Relaxed structures: WMo3S4Se4

One point defect at a time was put into WMo3S4Se4: S vacancy (site 4 of 4); Mo-on-Se antisite (site 2 of 4); Se vacancy (site 4 of 4). The perfect cell has 24 atoms. Its lattice was held, and the atoms relaxed.

WMo3S4Se4 (Pm), relaxed in rev-vdW-DF2 (VASP):
{"group": "Pm", "cell": {"a": 5.598, "b": 3.234, "c": 12.736, "beta": 90.02}, "sites": [["Mo", "1a", 0.1683, 0, 0.2548], ["Mo", "1a", 0.8369, 0, 0.7452], ["Mo", "1b", 0.6621, 0.5, 0.2552], ["S", "1a", 0.168, 0, 0.6241], ["S", "1a", 0.8329, 0, 0.3747], ["S", "1b", 0.3309, 0.5, 0.3774], ["S", "1b", 0.3321, 0.5, 0.1335], ["Se", "1a", 0.1689, 0, 0.8807], ["Se", "1a", 0.8316, 0, 0.1207], ["Se", "1b", 0.6674, 0.5, 0.8781], ["Se", "1b", 0.6685, 0.5, 0.611], ["W", "1b", 0.3324, 0.5, 0.7446]]}

A neutral S vacancy (site 4 of 4) in WMo3S4Se4 (Pm), 24-atom cell, relaxed in rev-vdW-DF2 (VASP):
23
Lattice="-5.5983 3.2342 -0.0008 5.5983 3.2342 0.0008 -0.0018 -3.2342 -12.7355" pbc="T T T"
Se -4.646 -0.008 -11.191
Se 0.952 0.008 -11.19
S -1.871 -1.617 -11.025
Mo -0.958 0.019 -9.485
Mo -3.671 1.617 -9.482
Mo 1.892 1.617 -9.479
Mo -0.958 3.216 -9.485
S 0.922 -0.03 -7.969
S 0.922 3.265 -7.969
S -1.847 1.617 -7.946
S 3.783 1.617 -7.932
Se -3.745 1.617 -4.953
Se 1.851 1.617 -4.954
S -0.944 0.001 -4.786
S -0.944 3.233 -4.786
W 3.734 1.617 -3.253
Mo 0.909 -0.001 -3.243
W -1.865 1.617 -3.249
Mo 0.909 3.235 -3.243
Se 1.859 1.617 -1.552
Se -0.95 3.236 -1.518
Se 4.649 3.232 -1.518
Se 1.858 4.851 -1.55

A neutral Mo-on-Se antisite (site 2 of 4) in WMo3S4Se4 (Pm), 24-atom cell, spin-polarized, relaxed in rev-vdW-DF2 (VASP):
24
Lattice="-5.5983 3.2342 -0.0008 5.5983 3.2342 0.0008 -0.0018 -3.2342 -12.7355" pbc="T T T"
Se -4.698 -0.007 -11.118
Se 0.9 0.007 -11.118
S -1.893 -1.617 -10.942
S -1.887 1.617 -10.946
Mo -0.981 -0.001 -9.388
Mo -3.744 1.617 -9.416
Mo 1.858 1.617 -9.388
Mo -0.981 3.235 -9.388
S 0.91 -0.019 -7.866
S 0.91 3.253 -7.866
S -1.92 1.617 -7.819
S 3.711 1.617 -7.835
Mo -3.712 1.617 -5.278
Se 1.929 1.617 -5.044
S -0.917 -0.022 -4.864
S -0.917 3.256 -4.864
Mo 0.972 -0.043 -3.32
W -1.879 1.617 -3.332
W 3.778 1.617 -3.312
Mo 0.972 3.278 -3.32
Se 1.893 1.617 -1.624
Se -0.91 3.232 -1.592
Se 4.689 3.237 -1.591
Se 1.894 4.851 -1.593

A neutral Se vacancy (site 4 of 4) in WMo3S4Se4 (Pm), 24-atom cell, relaxed in rev-vdW-DF2 (VASP):
23
Lattice="-5.5983 3.2342 -0.0008 5.5983 3.2342 0.0008 -0.0018 -3.2342 -12.7355" pbc="T T T"
Se -4.687 0 -11.215
Se 0.921 0 -11.212
S -1.88 -1.619 -11.047
S -1.88 1.619 -11.047
Mo -0.964 0 -9.503
Mo -3.73 1.616 -9.501
Mo 1.869 1.618 -9.5
Mo -0.966 3.234 -9.498
S 0.915 0 -7.977
S 0.915 3.234 -7.974
S -1.876 1.616 -7.942
S 3.722 1.619 -7.941
Se -3.705 1.646 -4.918
Se 1.894 1.589 -4.917
S -0.92 0 -4.83
S -0.953 3.234 -4.753
Mo 0.855 0 -3.236
W -1.802 1.552 -3.247
W 3.796 1.682 -3.246
Mo 0.94 3.234 -3.231
Se 1.889 1.625 -1.546
Se -0.918 3.234 -1.519
Se 1.889 4.843 -1.546
